Relaxed structures from a DFT study of Sn on P's site in InP (F-43m)

They can include metastable forms and reference structures, such as a clean host or a free molecule. Learned potentials proposed many of the starting structures, and made any amorphous part.

A periodic cell (In64P63Sn, atomic moments summing to 0.6 μB), relaxed in r2SCAN+rVV10:
128
Lattice="-11.7714 0 11.7714 0 11.7714 11.7714 -11.7714 11.7714 0" pbc="T T T"
In -8.832 8.827 0.005
In -2.92 0.018 2.935
In -5.881 2.941 2.939
In -2.974 5.914 2.95
In -11.761 8.837 2.933
In -5.858 8.792 2.951
In -8.701 11.679 3.021
P -4.417 4.412 4.417
P -7.355 7.344 4.42
P -10.286 10.271 4.442
P -13.261 13.271 4.434
In -5.883 0 5.881
In -2.958 2.942 5.902
In -5.887 5.871 5.891
In -0.006 5.915 5.918
In -14.711 8.839 5.883
In -8.82 8.803 5.905
In -2.944 8.82 5.887
In -11.764 11.789 5.865
In -5.86 11.761 5.915
P -13.237 10.319 7.343
P -7.365 4.407 7.364
P -4.416 7.345 7.359
P -10.32 7.358 7.359
P -7.354 10.291 7.364
P -16.187 13.233 7.359
P -10.295 13.246 7.353
P -13.245 16.185 7.361
In -14.718 5.897 8.829
In -8.829 5.902 8.811
In -17.66 8.837 8.832
In -11.778 8.847 8.826
In -5.886 8.815 8.831
In -0.008 8.792 8.8
In -14.711 11.772 8.829
In -8.824 11.773 8.825
In -2.97 11.761 8.803
In -17.641 14.71 8.813
In -11.768 14.713 8.826
In -14.72 17.643 8.831
In -8.821 17.656 8.833
P -10.327 4.453 10.274
P -13.248 7.377 10.295
P -7.364 7.352 10.307
P -16.191 10.315 10.299
P -10.299 10.308 10.299
P -4.419 10.291 10.297
P -19.109 13.241 10.279
P -13.242 13.247 10.3
P -7.354 13.244 10.298
P -16.193 16.178 10.308
P -10.297 16.184 10.298
P -13.249 19.117 10.298
In -0.072 11.68 11.638
In -8.726 3.071 11.664
In -14.708 2.947 11.775
In -11.79 5.907 11.782
In -14.719 8.844 11.768
In -8.83 8.836 11.774
In -2.96 8.805 11.765
In -17.664 11.772 11.784
In -11.772 11.774 11.773
In -5.881 11.773 11.767
In -14.714 14.71 11.776
In -8.826 14.711 11.77
In -17.64 17.673 11.773
In -11.772 17.651 11.769
P -13.296 4.475 13.246
P -16.186 7.36 13.224
P -10.303 7.368 13.245
P -19.077 10.242 13.247
P -13.245 10.306 13.245
P -7.355 10.308 13.241
P -16.189 13.244 13.249
P -10.299 13.244 13.243
P -4.408 13.245 13.238
P -13.243 16.184 13.245
P -7.355 16.184 13.24
P -10.3 19.122 13.242
P -13.265 22.047 13.227
Sn -22.084 13.223 13.257
P -19.106 16.222 13.267
P -16.187 19.13 13.262
In -8.839 5.905 14.732
In -11.777 8.834 14.72
In -5.882 8.847 14.722
In -14.719 11.768 14.721
In -8.829 11.774 14.715
In -17.654 14.708 14.726
In -11.773 14.709 14.716
In -14.707 17.656 14.722
In -8.826 17.65 14.714
In -11.838 3.083 14.785
P -13.245 7.359 16.189
P -16.185 10.292 16.192
P -10.302 10.306 16.187
P -19.084 13.24 16.235
P -13.246 13.243 16.189
P -7.356 13.246 16.184
P -22.073 16.247 16.241
P -16.188 16.196 16.189
P -10.302 16.183 16.185
P -19.123 19.147 16.189
P -13.238 19.142 16.18
P -16.17 22.09 16.179
In -11.779 17.656 17.648
In -8.824 8.843 17.661
In -11.778 11.768 17.661
In -20.601 14.719 17.654
In -14.714 14.722 17.654
In -8.833 14.709 17.656
In -17.657 17.668 17.661
P -13.249 10.292 19.127
P -10.306 13.243 19.13
P -16.186 13.26 19.129
P -19.126 16.192 19.126
P -13.248 16.197 19.127
P -22.052 19.131 19.128
P -16.186 19.145 19.128
P -19.126 22.085 19.132
In -8.839 11.771 20.604
In -17.659 14.725 20.603
In -11.784 14.709 20.593
P -13.29 13.241 22.026
P -22.072 22.012 22.017
P -16.181 16.191 22.07
P -19.128 19.133 22.072
In -17.66 17.655 23.536

A periodic cell (In27P26Sn, charge +3), relaxed in HSE06:
54
Lattice="-8.8286 0 8.8286 0 8.8286 8.8286 -8.8286 8.8286 0" pbc="T T T"
In -5.898 5.883 0.027
In -8.794 5.882 2.93
In -2.958 5.889 2.962
In -0.267 3.22 3.183
In -5.648 8.744 3.193
P -4.412 4.391 4.413
P -7.356 7.348 4.431
P -10.298 10.223 4.422
In -2.939 2.967 5.888
In -11.77 5.897 5.884
In -5.863 5.886 5.873
In -0.017 5.884 5.9
In -8.787 8.82 5.94
In -2.941 8.77 5.884
In -5.871 11.756 5.955
P -7.42 4.424 7.319
P -4.414 7.33 7.37
P -10.301 7.354 7.355
P -13.234 10.223 7.354
P -7.346 10.293 7.385
P -10.286 13.216 7.367
In -5.65 3.219 8.552
In -0.256 8.755 8.554
In -8.819 5.932 8.833
In -2.92 5.886 8.808
In -5.884 8.819 8.833
In -8.807 11.766 8.847
In -3.017 11.767 8.817
In -11.717 8.822 8.866
P -10.331 4.421 10.235
P -13.233 7.356 10.297
P -7.355 7.359 10.299
Sn -16.167 10.122 10.313
P -10.27 10.294 10.306
P -4.436 10.295 10.295
P -7.35 13.239 10.303
P -10.287 16.194 10.315
P -13.223 13.227 10.356
In -2.994 8.827 11.74
In -5.896 5.924 11.758
In -8.822 8.82 11.768
In -11.7 11.755 11.783
In -5.893 11.769 11.76
P -10.286 7.329 13.237
P -7.358 10.296 13.216
P -10.294 13.284 13.229
P -13.241 16.176 13.238
P -13.153 10.353 13.331
P -16.126 13.23 13.263
In -8.836 11.768 14.635
In -5.913 8.824 14.655
P -10.391 10.372 16.09
P -13.252 13.284 16.19
P -16.168 16.187 16.186

A periodic cell (In27P26Sn, charge +2, net moment 1 μB), relaxed in HSE06:
54
Lattice="-8.8286 0 8.8286 0 8.8286 8.8286 -8.8286 8.8286 0" pbc="T T T"
In -5.894 5.889 0.019
In -8.805 5.889 2.932
In -2.958 5.889 2.959
In -0.188 3.198 3.119
In -5.713 8.758 3.127
P -4.412 4.383 4.412
P -7.353 7.334 4.436
P -10.286 10.241 4.408
In -2.939 2.956 5.886
In -11.769 5.893 5.884
In -5.864 5.887 5.87
In -0.015 5.886 5.9
In -8.789 8.82 5.921
In -2.941 8.785 5.884
In -5.864 11.757 5.934
P -7.411 4.439 7.309
P -4.411 7.327 7.363
P -10.305 7.363 7.35
P -13.248 10.241 7.367
P -7.344 10.293 7.378
P -10.29 13.209 7.364
In -5.716 3.197 8.631
In -0.182 8.763 8.63
In -8.827 5.929 8.826
In -5.88 8.816 8.826
In -8.81 11.764 8.844
In -2.992 11.763 8.81
In -11.75 14.714 8.81
In -11.736 8.822 8.865
P -10.34 4.434 10.244
P -13.225 7.341 10.302
P -7.354 7.356 10.3
Sn -16.173 10.201 10.308
P -10.277 10.293 10.309
P -4.43 10.294 10.291
P -7.352 13.238 10.301
P -10.304 16.172 10.306
P -13.206 13.25 10.35
In -2.976 8.826 11.738
In -5.885 5.924 11.769
In -8.828 8.816 11.772
In -11.722 11.757 11.79
In -5.894 11.767 11.759
P -10.293 7.328 13.24
P -7.362 10.294 13.222
P -10.293 13.273 13.233
P -13.234 16.188 13.246
P -13.17 10.327 13.312
P -16.131 13.253 13.281
In -5.914 8.824 14.675
In -8.842 11.763 14.66
P -10.37 10.337 16.111
P -13.248 13.273 16.19
P -16.175 16.166 16.171

A periodic cell (In27P26Sn, charge +1), relaxed in HSE06:
54
Lattice="-8.8286 0 8.8286 0 8.8286 8.8286 -8.8286 8.8286 0" pbc="T T T"
In -2.954 5.886 2.954
In -5.784 8.725 3.055
P -4.41 4.38 4.413
P -7.361 7.307 4.437
P -10.24 10.289 4.361
In -11.768 5.886 5.884
In -5.867 5.886 5.87
In -0.018 5.886 5.898
In -8.794 8.827 5.888
In -2.94 8.821 5.884
In -5.859 11.747 5.903
In -11.771 11.765 5.883
P -7.418 4.464 7.303
P -10.319 7.392 7.339
P -4.405 7.333 7.35
P -13.296 10.291 7.413
P -7.345 10.291 7.363
P -10.3 13.205 7.356
In -5.804 3.234 8.738
In -0.097 8.726 8.714
In -2.927 5.887 8.81
In -8.841 5.95 8.814
In -5.874 8.818 8.818
In -2.953 11.746 8.807
In -8.819 11.758 8.834
In -5.886 14.696 8.832
In -11.77 8.83 8.861
P -10.34 4.457 10.24
P -13.222 7.313 10.296
P -7.354 7.368 10.301
Sn -16.184 10.214 10.297
P -10.292 10.293 10.308
P -4.416 10.291 10.291
P -7.354 13.225 10.299
P -10.316 16.14 10.303
P -13.193 13.288 10.36
In -2.939 8.831 11.737
In -5.867 5.953 11.787
In -8.837 8.819 11.779
In -11.755 11.747 11.793
In -5.89 11.758 11.762
In -8.822 14.696 11.765
In -8.905 3.232 11.864
P -10.304 7.332 13.246
P -7.363 10.292 13.235
P -10.301 13.243 13.244
P -13.209 10.283 13.275
P -16.118 13.293 13.298
P -13.217 16.222 13.264
In -5.916 8.83 14.711
In -8.848 11.747 14.695
P -10.327 10.284 16.153
P -13.233 13.242 16.184
P -16.176 16.133 16.16

A periodic cell (In27P26Sn, charge -1), relaxed in HSE06:
54
Lattice="-8.8286 0 8.8286 0 8.8286 8.8286 -8.8286 8.8286 0" pbc="T T T"
In -5.879 2.953 2.946
In -8.83 5.895 2.946
In -11.764 8.828 2.944
In -0.066 3.006 3.011
In -5.837 8.778 2.986
P -4.408 4.425 4.418
P -7.353 7.337 4.433
P -10.328 10.296 4.445
In -8.822 2.941 5.9
In -2.94 2.947 5.883
In -11.768 5.881 5.886
In -5.897 5.896 5.881
In -14.711 8.828 5.891
In -8.828 8.828 5.878
P -7.347 4.436 7.333
P -4.403 7.355 7.347
P -13.207 10.297 7.324
P -10.292 7.349 7.361
P -7.358 10.298 7.358
P -10.301 13.253 7.352
In -11.755 2.942 8.831
In -5.81 3.006 8.759
In -14.709 5.895 8.824
In -8.821 5.875 8.832
In -11.775 8.828 8.825
In -5.877 8.827 8.82
In -0.046 8.775 8.781
In -8.832 11.782 8.823
In -11.767 14.724 8.837
P -10.321 4.438 10.305
P -13.219 7.336 10.3
P -7.354 7.359 10.301
Sn -16.185 10.332 10.295
P -10.297 10.297 10.296
P -4.412 10.296 10.303
P -7.355 13.244 10.3
P -13.213 13.269 10.296
P -10.319 16.163 10.3
In -11.772 5.895 11.758
In -8.833 8.828 11.777
In -11.781 11.771 11.768
In -14.716 14.706 11.767
P -7.35 10.297 13.242
P -10.294 13.23 13.244
P -13.243 16.178 13.241
P -10.307 7.354 13.251
P -13.226 10.293 13.256
P -16.188 13.267 13.267
In -11.77 8.857 14.712
In -14.715 11.771 14.7
In -17.644 14.724 14.715
P -10.311 10.292 16.172
P -13.24 13.23 16.187
P -16.184 16.164 16.165

A periodic cell (In27P26Sn, net moment 1 μB), relaxed in HSE06:
54
Lattice="-8.8286 0 8.8286 0 8.8286 8.8286 -8.8286 8.8286 0" pbc="T T T"
In -2.948 5.887 2.946
In -5.8 8.739 3.032
P -4.412 4.397 4.412
P -7.357 7.317 4.441
P -10.285 10.297 4.405
In -2.942 2.942 5.884
In -11.766 5.885 5.887
In -5.877 5.886 5.876
In -0.008 5.885 5.891
In -8.809 8.829 5.882
In -2.942 8.82 5.881
P -7.386 4.456 7.317
P -10.308 7.379 7.348
P -4.412 7.343 7.355
P -13.25 10.298 7.368
P -7.348 10.296 7.357
P -10.297 13.221 7.358
In -5.808 3.136 8.75
In -0.088 8.728 8.728
In -8.836 5.92 8.819
In -2.935 5.885 8.818
In -11.775 8.831 8.846
In -5.877 8.826 8.823
In -8.821 11.766 8.832
In -5.881 14.709 8.826
P -10.333 4.453 10.27
P -13.217 7.319 10.299
P -7.353 7.36 10.3
Sn -16.188 10.263 10.296
P -10.297 10.297 10.305
P -4.408 10.297 10.294
P -7.353 13.236 10.3
P -13.201 13.284 10.333
P -10.325 16.143 10.301
In -5.872 5.923 11.781
In -8.831 8.827 11.775
In -2.934 8.83 11.753
In -11.771 11.758 11.785
In -5.886 11.766 11.766
In -8.826 14.709 11.771
In -8.898 3.136 11.852
P -10.298 7.343 13.241
P -7.359 10.297 13.244
P -10.3 13.237 13.244
P -13.212 10.283 13.272
P -16.148 13.287 13.285
P -13.224 16.204 13.255
In -5.898 8.83 14.716
In -14.697 11.759 14.714
In -8.84 11.759 14.714
P -10.327 10.281 16.152
P -13.235 13.237 16.183
P -16.178 16.141 16.153
In -11.764 11.758 17.641

A periodic cell (In27P26Sn, charge +1, net moment 2 μB), relaxed in HSE06:
54
Lattice="-8.8286 0 8.8286 0 8.8286 8.8286 -8.8286 8.8286 0" pbc="T T T"
In -5.891 5.894 0.017
In -8.807 5.894 2.935
In -2.95 5.889 2.946
In -0.168 3.11 3.095
In -5.735 8.771 3.099
P -4.409 4.404 4.414
P -7.349 7.343 4.434
P -10.318 10.254 4.439
In -2.94 2.959 5.886
In -11.768 5.888 5.885
In -5.879 5.887 5.876
In -8.803 8.821 5.911
In -2.942 8.795 5.883
In -5.874 11.764 5.917
In -8.83 14.714 5.894
P -7.389 4.434 7.322
P -13.217 10.253 7.336
P -4.412 7.336 7.361
P -10.299 7.354 7.356
P -7.35 10.296 7.371
P -10.294 13.233 7.361
In -5.736 3.109 8.653
In -0.161 8.773 8.657
In -8.823 5.907 8.831
In -5.88 8.822 8.826
In -8.819 11.772 8.834
In -2.975 11.769 8.82
In -11.761 14.715 8.823
In -11.745 8.821 8.85
P -10.329 4.431 10.266
P -13.225 7.347 10.304
P -7.354 7.358 10.3
Sn -16.172 10.252 10.309
P -10.284 10.297 10.303
P -4.424 10.296 10.298
P -13.217 13.248 10.329
P -7.352 13.24 10.301
P -10.305 16.177 10.304
In -5.889 5.904 11.765
In -8.829 8.822 11.772
In -2.966 8.824 11.753
In -11.738 11.764 11.78
In -5.886 11.774 11.767
P -10.293 7.335 13.242
P -7.356 10.295 13.228
P -10.291 13.264 13.233
P -13.239 16.178 13.241
P -13.179 10.325 13.304
P -16.153 13.25 13.268
In -5.9 8.823 14.685
In -8.832 11.769 14.676
P -10.36 10.334 16.12
P -13.248 13.264 16.191
P -16.178 16.176 16.174

A periodic cell (In27P26Sn, charge +3), relaxed in DD-RSH-CAM:
54
Lattice="-8.8286 0 8.8286 0 8.8286 8.8286 -8.8286 8.8286 0" pbc="T T T"
In -5.9 5.887 0.03
In -8.792 5.886 2.927
In -2.959 5.887 2.96
In -0.264 3.212 3.179
In -5.647 8.754 3.194
P -4.412 4.39 4.413
P -7.355 7.351 4.43
P -10.301 10.219 4.425
In -2.938 2.964 5.888
In -11.77 5.897 5.884
In -5.865 5.884 5.872
In -8.787 8.819 5.941
In -2.941 8.761 5.884
In -8.842 14.71 5.9
In -5.87 11.757 5.956
P -7.422 4.423 7.318
P -4.416 7.327 7.373
P -10.301 7.354 7.355
P -13.232 10.219 7.351
P -7.346 10.293 7.385
P -10.285 13.215 7.368
In -5.654 3.211 8.555
In -0.256 8.764 8.554
In -8.82 5.931 8.833
In -5.884 8.819 8.834
In -8.806 11.765 8.847
In -3.018 11.767 8.815
In -11.748 14.712 8.811
In -11.717 8.822 8.867
P -10.332 4.42 10.232
P -13.234 7.358 10.298
P -7.355 7.358 10.299
Sn -16.168 10.14 10.313
P -10.27 10.294 10.307
P -4.435 10.296 10.295
P -7.35 13.239 10.303
P -10.286 16.196 10.314
P -13.222 13.225 10.357
In -2.994 8.825 11.74
In -5.896 5.922 11.758
In -8.822 8.819 11.768
In -11.699 11.756 11.784
In -5.893 11.768 11.76
P -10.283 7.326 13.235
P -7.359 10.295 13.217
P -10.292 13.289 13.226
P -13.241 16.174 13.238
P -13.146 10.356 13.337
P -16.124 13.228 13.263
In -8.838 11.769 14.633
In -5.913 8.822 14.655
P -10.397 10.376 16.083
P -13.255 13.288 16.191
P -16.17 16.189 16.186

A periodic cell (In27P26Sn, charge +2, net moment 1 μB), relaxed in DD-RSH-CAM:
54
Lattice="-8.8286 0 8.8286 0 8.8286 8.8286 -8.8286 8.8286 0" pbc="T T T"
In -5.895 5.89 0.02
In -8.804 5.889 2.931
In -2.959 5.887 2.958
In -0.187 3.197 3.118
In -5.711 8.759 3.129
P -4.412 4.382 4.412
P -7.354 7.334 4.436
P -10.286 10.239 4.408
In -2.939 2.953 5.886
In -11.769 5.893 5.884
In -5.865 5.885 5.87
In -8.789 8.821 5.921
In -2.941 8.781 5.884
In -5.864 11.757 5.935
In -8.842 14.712 5.901
P -7.414 4.439 7.308
P -10.306 7.364 7.349
P -4.412 7.326 7.364
P -13.247 10.239 7.367
P -7.345 10.293 7.378
P -10.29 13.208 7.363
In -5.717 3.196 8.632
In -0.184 8.765 8.628
In -8.828 5.929 8.826
In -5.88 8.815 8.827
In -8.81 11.764 8.844
In -2.993 11.763 8.81
In -11.75 14.713 8.812
In -11.736 8.822 8.865
P -10.341 4.435 10.241
P -13.225 7.341 10.301
P -7.354 7.357 10.3
Sn -16.174 10.208 10.307
P -10.277 10.293 10.309
P -4.431 10.294 10.291
P -7.352 13.238 10.301
P -10.304 16.172 10.307
P -13.206 13.25 10.352
In -2.975 8.826 11.738
In -5.885 5.924 11.769
In -8.828 8.815 11.772
In -11.72 11.757 11.79
In -5.894 11.767 11.759
P -10.292 7.326 13.239
P -7.362 10.294 13.221
P -10.293 13.274 13.233
P -13.234 16.189 13.246
P -13.167 10.329 13.316
P -16.128 13.253 13.281
In -5.914 8.824 14.675
In -8.843 11.763 14.658
P -10.373 10.34 16.108
P -13.248 13.274 16.19
P -16.174 16.166 16.171

A periodic cell (In27P26Sn, charge +1), relaxed in DD-RSH-CAM:
54
Lattice="-8.8286 0 8.8286 0 8.8286 8.8286 -8.8286 8.8286 0" pbc="T T T"
In -2.955 5.884 2.954
In -5.782 8.723 3.057
P -4.41 4.378 4.413
P -7.363 7.306 4.439
P -10.24 10.29 4.36
In -11.768 5.885 5.884
In -5.867 5.885 5.87
In -0.019 5.885 5.898
In -8.794 8.829 5.888
In -2.94 8.82 5.884
In -5.859 11.746 5.904
In -11.771 11.76 5.883
P -7.421 4.466 7.301
P -10.321 7.394 7.337
P -4.405 7.333 7.35
P -13.297 10.291 7.413
P -7.345 10.291 7.364
P -10.301 13.203 7.355
In -5.804 3.237 8.737
In -0.1 8.724 8.711
In -2.926 5.885 8.809
In -8.842 5.952 8.813
In -5.874 8.817 8.818
In -2.954 11.745 8.807
In -8.819 11.758 8.835
In -5.886 14.695 8.832
In -11.771 8.832 8.861
P -10.342 4.458 10.238
P -13.221 7.312 10.294
P -7.354 7.367 10.301
Sn -16.185 10.22 10.297
P -10.291 10.293 10.308
P -4.417 10.291 10.29
P -7.354 13.225 10.299
P -10.318 16.139 10.305
P -13.191 13.29 10.363
In -2.939 8.832 11.737
In -5.866 5.954 11.788
In -8.836 8.819 11.779
In -11.754 11.746 11.793
In -5.89 11.758 11.762
In -8.822 14.696 11.765
In -8.905 3.235 11.865
P -10.304 7.332 13.245
P -7.363 10.292 13.234
P -10.301 13.243 13.244
P -13.208 10.284 13.275
P -16.115 13.295 13.3
P -13.215 16.224 13.265
In -5.915 8.831 14.712
In -8.848 11.747 14.695
P -10.328 10.285 16.152
P -13.233 13.242 16.184
P -16.174 16.132 16.158

A periodic cell (In27P26Sn, charge -1), relaxed in DD-RSH-CAM:
54
Lattice="-8.8286 0 8.8286 0 8.8286 8.8286 -8.8286 8.8286 0" pbc="T T T"
In -5.879 2.953 2.946
In -8.83 5.894 2.946
In -11.765 8.827 2.944
In -0.072 3.01 3.016
In -5.834 8.774 2.989
P -4.408 4.425 4.417
P -7.354 7.337 4.433
P -10.33 10.294 4.447
In -8.822 2.94 5.9
In -2.94 2.949 5.883
In -11.768 5.881 5.886
In -5.896 5.896 5.881
In -14.711 8.827 5.89
In -8.827 8.827 5.879
P -7.348 4.438 7.332
P -4.403 7.355 7.346
P -13.205 10.295 7.322
P -10.291 7.348 7.361
P -7.357 10.298 7.358
P -10.301 13.253 7.352
In -11.756 2.941 8.831
In -5.804 3.01 8.753
In -14.709 5.894 8.824
In -8.82 5.875 8.832
In -2.939 5.896 8.836
In -11.774 8.827 8.825
In -5.877 8.827 8.82
In -0.05 8.77 8.778
In -8.831 11.781 8.823
P -10.322 4.439 10.304
P -13.219 7.335 10.298
P -7.354 7.36 10.3
Sn -16.185 10.335 10.295
P -10.297 10.297 10.297
P -4.412 10.297 10.303
P -7.355 13.244 10.3
P -13.212 13.27 10.297
P -10.32 16.162 10.302
In -11.772 5.895 11.759
In -5.888 5.877 11.767
In -8.834 8.828 11.778
In -11.781 11.771 11.769
P -7.35 10.298 13.242
P -10.294 13.23 13.244
P -13.243 16.177 13.241
P -10.307 7.355 13.251
P -13.226 10.294 13.256
P -16.186 13.268 13.268
In -11.77 8.857 14.712
In -14.715 11.77 14.701
In -17.645 14.724 14.715
P -10.312 10.293 16.172
P -13.24 13.23 16.187
P -16.182 16.163 16.164

A periodic cell (In27P26Sn, net moment 1 μB), relaxed in DD-RSH-CAM:
54
Lattice="-8.8286 0 8.8286 0 8.8286 8.8286 -8.8286 8.8286 0" pbc="T T T"
In -2.948 5.886 2.946
In -5.797 8.735 3.035
P -4.411 4.396 4.412
P -7.358 7.316 4.442
P -10.285 10.297 4.405
In -2.942 2.94 5.884
In -11.766 5.884 5.887
In -5.877 5.885 5.876
In -0.009 5.884 5.89
In -8.809 8.83 5.882
In -2.942 8.819 5.881
P -7.389 4.458 7.315
P -10.309 7.38 7.347
P -4.412 7.343 7.355
P -13.251 10.297 7.368
P -7.348 10.297 7.358
P -10.298 13.22 7.357
In -5.806 3.14 8.748
In -0.091 8.724 8.724
In -8.836 5.921 8.818
In -2.935 5.884 8.817
In -11.774 8.831 8.846
In -5.877 8.826 8.822
In -8.821 11.766 8.832
In -5.881 14.708 8.826
P -10.334 4.455 10.267
P -13.216 7.319 10.298
P -7.353 7.361 10.3
Sn -16.188 10.266 10.295
P -10.297 10.298 10.305
P -4.409 10.298 10.294
P -7.353 13.236 10.3
P -13.199 13.285 10.335
P -10.326 16.142 10.303
In -5.872 5.924 11.782
In -8.832 8.826 11.775
In -2.934 8.831 11.753
In -11.77 11.757 11.786
In -5.886 11.766 11.766
In -8.827 14.708 11.772
In -8.9 3.139 11.855
P -10.298 7.342 13.241
P -7.359 10.297 13.243
P -10.3 13.237 13.245
P -13.212 10.284 13.272
P -16.145 13.288 13.287
P -13.223 16.206 13.256
In -5.898 8.83 14.716
In -14.696 11.758 14.715
In -8.84 11.758 14.713
P -10.328 10.282 16.151
P -13.235 13.237 16.183
P -16.176 16.139 16.151
In -11.765 11.757 17.641

A periodic cell (In27P26Sn, charge +1, net moment 2 μB), relaxed in DD-RSH-CAM:
54
Lattice="-8.8286 0 8.8286 0 8.8286 8.8286 -8.8286 8.8286 0" pbc="T T T"
In -5.891 5.894 0.017
In -8.806 5.894 2.935
In -2.95 5.888 2.945
In -0.169 3.11 3.096
In -5.732 8.771 3.101
P -4.409 4.404 4.414
P -7.35 7.343 4.434
P -10.319 10.251 4.44
In -2.94 2.958 5.886
In -11.768 5.888 5.885
In -5.879 5.886 5.876
In -8.803 8.82 5.911
In -2.942 8.792 5.883
In -5.874 11.764 5.918
In -8.829 14.713 5.894
P -7.391 4.434 7.321
P -13.216 10.251 7.334
P -4.413 7.335 7.362
P -10.299 7.353 7.356
P -7.35 10.296 7.372
P -10.294 13.233 7.361
In -5.735 3.109 8.652
In -0.163 8.773 8.655
In -8.822 5.908 8.831
In -5.88 8.822 8.826
In -8.819 11.772 8.834
In -2.976 11.768 8.82
In -11.76 14.714 8.825
In -11.745 8.821 8.851
P -10.33 4.432 10.264
P -13.225 7.347 10.303
P -7.354 7.359 10.3
Sn -16.173 10.257 10.308
P -10.283 10.297 10.303
P -4.424 10.296 10.298
P -13.217 13.248 10.331
P -7.352 13.24 10.301
P -10.304 16.177 10.305
In -5.89 5.904 11.765
In -8.829 8.822 11.772
In -2.966 8.824 11.753
In -11.737 11.764 11.78
In -5.886 11.774 11.767
P -10.292 7.334 13.241
P -7.356 10.295 13.227
P -10.291 13.265 13.232
P -13.239 16.178 13.241
P -13.177 10.327 13.307
P -16.151 13.25 13.268
In -5.9 8.823 14.685
In -8.832 11.769 14.675
P -10.363 10.337 16.117
P -13.248 13.265 16.192
P -16.177 16.176 16.174
